Relaxed structures: HfZrSnN

In HfZrSnN, every Sn atom was replaced by Ge, Sb or Pt. Each began in the structure of HfZrSnN, and the atoms and the lattice relaxed within its symmetry.

HfZrSnN (P-6m2), relaxed in r2SCAN-L (VASP):
{"group": "P-6m2", "cell": {"a": 3.283, "c": 14.603}, "sites": [["Hf", "2g", 0, 0, 0.337], ["N", "2i", "2/3", "1/3", 0.2567], ["Sn", "1a", 0, 0, 0], ["Sn", "1d", "1/3", "2/3", 0.5], ["Zr", "2h", "1/3", "2/3", 0.166]]}

HfZrSnN (P-6m2), relaxed in LAK (VASP):
{"group": "P-6m2", "cell": {"a": 3.311, "c": 14.75}, "sites": [["Hf", "2g", 0, 0, 0.3368], ["N", "2i", "2/3", "1/3", 0.2576], ["Sn", "1a", 0, 0, 0], ["Sn", "1d", "1/3", "2/3", 0.5], ["Zr", "2h", "1/3", "2/3", 0.1662]]}

HfZrGeN (P-6m2), relaxed in PBEsol (our DFT code):
{"group": "P-6m2", "cell": {"a": 3.231, "c": 13.437}, "sites": [["Ge", "1a", 0, 0, 0], ["Ge", "1d", "1/3", "2/3", 0.5], ["Hf", "2g", 0, 0, 0.3453], ["N", "2i", "2/3", "1/3", 0.2558], ["Zr", "2h", "1/3", "2/3", 0.1593]]}

HfZrGeN (P-6m2), relaxed in r2SCAN-L (VASP):
{"group": "P-6m2", "cell": {"a": 3.281, "c": 13.377}, "sites": [["Ge", "1a", 0, 0, 0], ["Ge", "1d", "1/3", "2/3", 0.5], ["Hf", "2g", 0, 0, 0.3465], ["N", "2i", "2/3", "1/3", 0.2586], ["Zr", "2h", "1/3", "2/3", 0.1597]]}

HfZrGeN (P-6m2), relaxed in LAK (VASP):
{"group": "P-6m2", "cell": {"a": 3.3, "c": 13.518}, "sites": [["Ge", "1a", 0, 0, 0], ["Ge", "1d", "1/3", "2/3", 0.5], ["Hf", "2g", 0, 0, 0.3469], ["N", "2i", "2/3", "1/3", 0.2598], ["Zr", "2h", "1/3", "2/3", 0.1601]]}

HfZrSbN (P-6m2), relaxed in PBEsol (our DFT code):
{"group": "P-6m2", "cell": {"a": 3.412, "c": 13.26}, "sites": [["Hf", "2g", 0, 0, 0.3372], ["N", "2i", "2/3", "1/3", 0.2557], ["Sb", "1a", 0, 0, 0], ["Sb", "1d", "1/3", "2/3", 0.5], ["Zr", "2h", "1/3", "2/3", 0.165]]}

HfZrSbN (P-6m2), relaxed in r2SCAN-L (VASP):
{"group": "P-6m2", "cell": {"a": 3.473, "c": 13.182}, "sites": [["Hf", "2g", 0, 0, 0.3374], ["N", "2i", "2/3", "1/3", 0.2581], ["Sb", "1a", 0, 0, 0], ["Sb", "1d", "1/3", "2/3", 0.5], ["Zr", "2h", "1/3", "2/3", 0.1646]]}

HfZrSbN (P-6m2), relaxed in LAK (VASP):
{"group": "P-6m2", "cell": {"a": 3.485, "c": 13.401}, "sites": [["Hf", "2g", 0, 0, 0.3374], ["N", "2i", "2/3", "1/3", 0.2594], ["Sb", "1a", 0, 0, 0], ["Sb", "1d", "1/3", "2/3", 0.5], ["Zr", "2h", "1/3", "2/3", 0.1645]]}

HfZrPtN (P-6m2), relaxed in PBEsol (our DFT code):
{"group": "P-6m2", "cell": {"a": 3.197, "c": 13.696}, "sites": [["Hf", "2g", 0, 0, 0.3447], ["N", "2i", "2/3", "1/3", 0.2538], ["Pt", "1a", 0, 0, 0], ["Pt", "1d", "1/3", "2/3", 0.5], ["Zr", "2h", "1/3", "2/3", 0.1576]]}

HfZrPtN (P-6m2), relaxed in r2SCAN-L (VASP):
{"group": "P-6m2", "cell": {"a": 3.255, "c": 13.636}, "sites": [["Hf", "2g", 0, 0, 0.3459], ["N", "2i", "2/3", "1/3", 0.255], ["Pt", "1a", 0, 0, 0], ["Pt", "1d", "1/3", "2/3", 0.5], ["Zr", "2h", "1/3", "2/3", 0.1558]]}

HfZrPtN (P-6m2), relaxed in LAK (VASP):
{"group": "P-6m2", "cell": {"a": 3.296, "c": 13.649}, "sites": [["Hf", "2g", 0, 0, 0.3466], ["N", "2i", "2/3", "1/3", 0.2553], ["Pt", "1a", 0, 0, 0], ["Pt", "1d", "1/3", "2/3", 0.5], ["Zr", "2h", "1/3", "2/3", 0.1546]]}

HfZrGeN (P-6m2), held on the lattice of HfZrSnN, relaxed in r2SCAN (our DFT code):
{"group": "P-6m2", "cell": {"a": 3.28, "c": 14.584}, "sites": [["Ge", "1a", 0, 0, 0], ["Ge", "1d", "1/3", "2/3", 0.5], ["Hf", "2g", 0, 0, 0.3431], ["N", "2i", "2/3", "1/3", 0.2584], ["Zr", "2h", "1/3", "2/3", 0.1627]]}

HfZrGeN (P-6m2), held on the lattice of HfZrSnN, relaxed in PBEsol (our DFT code):
{"group": "P-6m2", "cell": {"a": 3.252, "c": 14.505}, "sites": [["Ge", "1a", 0, 0, 0], ["Ge", "1d", "1/3", "2/3", 0.5], ["Hf", "2g", 0, 0, 0.3416], ["N", "2i", "2/3", "1/3", 0.2559], ["Zr", "2h", "1/3", "2/3", 0.1626]]}

HfZrGeN (P-6m2), held on the lattice of HfZrSnN, relaxed in r2SCAN-L (VASP):
{"group": "P-6m2", "cell": {"a": 3.283, "c": 14.603}, "sites": [["Ge", "1a", 0, 0, 0], ["Ge", "1d", "1/3", "2/3", 0.5], ["Hf", "2g", 0, 0, 0.3434], ["N", "2i", "2/3", "1/3", 0.2597], ["Zr", "2h", "1/3", "2/3", 0.1631]]}

HfZrGeN (P-6m2), held on the lattice of HfZrSnN, relaxed in LAK (VASP):
{"group": "P-6m2", "cell": {"a": 3.311, "c": 14.75}, "sites": [["Ge", "1a", 0, 0, 0], ["Ge", "1d", "1/3", "2/3", 0.5], ["Hf", "2g", 0, 0, 0.3444], ["N", "2i", "2/3", "1/3", 0.2617], ["Zr", "2h", "1/3", "2/3", 0.1634]]}
